Relaxed structures: HfMoCN

Films of HfMoCN with (11-20) faces were cut to different thicknesses. Each has the bulk's composition, and bare surfaces. The in-plane lattice was held at the bulk's, and all atoms relaxed.

The (11-20) surface of HfMoCN (P3m1), 4.5 Å film, relaxed in PBEsol:
12
Lattice="5.7345 0 0 0 5.1448 0 0 0 15.9696" pbc="T T F"
Hf 4.289 4.416 6.468
N 2.805 0.707 6.688
C 0.096 0.755 6.679
Mo 1.424 4.388 6.676
Hf 4.285 1.697 7.985
Mo 1.412 1.767 7.985
N 2.846 3.42 7.985
C 0.036 3.453 7.985
N 2.805 0.707 9.282
C 0.096 0.755 9.29
Mo 1.424 4.388 9.294
Hf 4.289 4.416 9.502

The (11-20) surface of HfMoCN (P3m1), 4.5 Å film, relaxed in r2SCAN:
12
Lattice="5.7603 0 0 0 5.1811 0 0 0 15.9696" pbc="T T F"
Hf 4.302 4.46 6.459
N 2.826 0.71 6.673
C 0.096 0.761 6.667
Mo 1.422 4.423 6.673
Hf 4.31 1.704 7.985
Mo 1.413 1.78 7.985
N 2.874 3.431 7.985
C 0.035 3.463 7.985
N 2.826 0.71 9.296
C 0.096 0.761 9.303
Mo 1.422 4.423 9.297
Hf 4.302 4.46 9.511

The (11-20) surface of HfMoCN (P3m1), 5.9 Å film, relaxed in PBEsol:
16
Lattice="5.7345 0 0 0 5.1448 0 0 0 17.4544" pbc="T T F"
Hf 4.274 4.417 6.431
C 0.068 0.727 6.682
N 2.828 0.699 6.735
Mo 1.418 4.425 6.7
Mo 1.428 1.719 8.011
Hf 4.299 1.728 7.954
C 0.082 3.444 7.96
N 2.808 3.421 7.954
Mo 1.428 4.291 9.443
N 2.808 0.848 9.5
C 0.082 0.871 9.494
Hf 4.299 4.301 9.501
N 2.828 3.271 10.719
Mo 1.418 1.852 10.755
C 0.068 3.3 10.772
Hf 4.274 1.844 11.023

The (11-20) surface of HfMoCN (P3m1), 5.9 Å film, relaxed in r2SCAN:
16
Lattice="5.7603 0 0 0 5.1811 0 0 0 17.4544" pbc="T T F"
Hf 4.273 4.466 6.416
C 0.066 0.73 6.674
N 2.845 0.711 6.73
Mo 1.416 4.47 6.688
N 2.836 3.433 7.925
C 0.085 3.457 7.936
Mo 1.432 1.723 8.012
Hf 4.327 1.735 7.957
Mo 1.432 4.314 9.442
N 2.836 0.842 9.529
C 0.085 0.867 9.519
Hf 4.327 4.325 9.498
N 2.845 3.302 10.724
Mo 1.416 1.879 10.766
C 0.066 3.32 10.781
Hf 4.273 1.876 11.039

The (11-20) surface of HfMoCN (P3m1), 7.4 Å film, relaxed in PBEsol:
20
Lattice="5.7345 0 0 0 5.1448 0 0 0 18.9392" pbc="T T F"
Hf 4.278 4.425 6.433
C 0.094 0.726 6.674
N 2.804 0.694 6.731
Mo 1.417 4.397 6.684
Hf 4.296 1.712 7.924
Mo 1.424 1.736 8.021
C 0.077 3.443 7.954
N 2.807 3.427 7.98
C 0.096 0.876 9.47
N 2.792 0.876 9.47
Mo 1.429 4.286 9.47
Hf 4.299 4.29 9.47
Mo 1.424 1.736 10.918
Hf 4.296 1.712 11.016
C 0.077 3.443 10.985
N 2.807 3.427 10.959
N 2.804 0.694 12.208
C 0.094 0.726 12.265
Mo 1.417 4.397 12.255
Hf 4.278 4.425 12.506

The (11-20) surface of HfMoCN (P3m1), 7.4 Å film, relaxed in r2SCAN:
20
Lattice="5.7603 0 0 0 5.1811 0 0 0 18.9392" pbc="T T F"
Hf 4.281 4.475 6.416
C 0.091 0.728 6.655
N 2.82 0.705 6.712
Mo 1.413 4.435 6.67
Hf 4.321 1.72 7.916
C 0.077 3.459 7.937
Mo 1.428 1.744 8.012
N 2.833 3.444 7.961
C 0.098 0.88 9.47
N 2.815 0.879 9.47
Mo 1.434 4.313 9.47
Hf 4.325 4.318 9.47
Mo 1.428 1.744 10.927
Hf 4.321 1.72 11.024
N 2.833 3.444 10.978
C 0.077 3.459 11.002
N 2.82 0.705 12.227
C 0.091 0.728 12.284
Mo 1.413 4.435 12.27
Hf 4.281 4.475 12.523

The (11-20) surface of HfMoCN (P3m1), 8.9 Å film, relaxed in PBEsol:
24
Lattice="5.7345 0 0 0 5.1448 0 0 0 20.424" pbc="T T F"
Hf 4.282 4.423 6.414
C 0.096 0.719 6.665
N 2.808 0.683 6.731
Mo 1.419 4.386 6.683
Hf 4.297 1.715 7.895
Mo 1.42 1.729 8.02
C 0.084 3.444 7.967
N 2.792 3.427 7.999
Hf 4.297 4.295 9.442
C 0.096 0.878 9.456
N 2.79 0.873 9.479
Mo 1.425 4.298 9.485
Mo 1.425 1.725 10.939
N 2.79 3.445 10.945
Hf 4.297 1.722 10.982
C 0.096 3.45 10.968
N 2.792 0.855 12.425
Mo 1.42 4.301 12.404
C 0.084 0.872 12.457
Hf 4.297 4.288 12.529
Mo 1.419 1.814 13.741
N 2.808 3.255 13.693
C 0.096 3.291 13.759
Hf 4.282 1.851 14.01

The (11-20) surface of HfMoCN (P3m1), 8.9 Å film, relaxed in r2SCAN:
24
Lattice="5.7603 0 0 0 5.1811 0 0 0 20.424" pbc="T T F"
Hf 4.285 4.473 6.385
C 0.09 0.722 6.642
N 2.824 0.696 6.708
Mo 1.415 4.429 6.663
Hf 4.321 1.723 7.883
C 0.084 3.459 7.942
Mo 1.422 1.737 8.008
N 2.817 3.446 7.971
Hf 4.321 4.321 9.43
C 0.097 0.881 9.456
N 2.814 0.875 9.481
Mo 1.43 4.325 9.48
Mo 1.43 1.735 10.944
N 2.814 3.466 10.943
Hf 4.321 1.73 10.994
C 0.097 3.472 10.968
Mo 1.422 4.328 12.416
C 0.084 0.869 12.482
N 2.817 0.855 12.453
Hf 4.321 4.313 12.541
N 2.824 3.286 13.716
Mo 1.415 1.838 13.761
C 0.09 3.312 13.782
Hf 4.285 1.883 14.039
